Relaxed structures: CoCuAl2

One point defect at a time was put into CoCuAl2: Al vacancy; Cu-on-Co antisite; Al-on-Cu antisite. The perfect cell has 32 atoms. Its lattice was held, and the atoms relaxed.

A neutral Al vacancy in CoCuAl2 (P4/mmm), 32-atom cell, relaxed in PBEsol:
{"group": "I4mm", "cell": {"a": 8.069, "c": 11.853}, "sites": [["Al", "2a", 0, 0, 0.1138], ["Al", "2a", 0, 0, 0.6074], ["Al", "2a", 0, 0, 0.8808], ["Al", "4b", 0, 0.5, 0.1196], ["Al", "4b", 0, 0.5, 0.3793], ["Al", "8c", 0.2463, 0.2463, 0.3834], ["Al", "8c", 0.248, 0.248, 0.1178], ["Co", "8d", 0, 0.2502, 0.997], ["Co", "8d", 0, 0.2557, 0.5022], ["Cu", "8d", 0, 0.2354, 0.2556], ["Cu", "8d", 0, 0.2464, 0.7485]]}

A neutral Cu-on-Co antisite in CoCuAl2 (P4/mmm), 32-atom cell, relaxed in PBEsol:
{"group": "I4/mmm", "cell": {"a": 8.069, "c": 11.853}, "sites": [["Al", "16n", 0, 0.2498, 0.3829], ["Al", "16n", 0, 0.2534, 0.1193], ["Co", "2b", 0, 0, 0.5], ["Co", "4c", 0, 0.5, 0], ["Co", "8h", 0.2487, 0.2487, 0.5], ["Cu", "2a", 0, 0, 0], ["Cu", "4d", 0, 0.5, 0.25], ["Cu", "4e", 0, 0, 0.2514], ["Cu", "8f", 0.25, 0.25, 0.25]]}

A neutral Al-on-Cu antisite in CoCuAl2 (P4/mmm), 32-atom cell, spin-polarized, relaxed in PBEsol:
{"group": "I4/mmm", "cell": {"a": 8.069, "c": 11.853}, "sites": [["Al", "2a", 0, 0, 0], ["Al", "16n", 0, 0.2473, 0.3674], ["Al", "16n", 0, 0.2575, 0.1354], ["Co", "4d", 0, 0.5, 0.25], ["Co", "4e", 0, 0, 0.2419], ["Co", "8f", 0.25, 0.25, 0.25], ["Cu", "2b", 0, 0, 0.5], ["Cu", "4c", 0, 0.5, 0], ["Cu", "8h", 0.2482, 0.2482, 0]]}
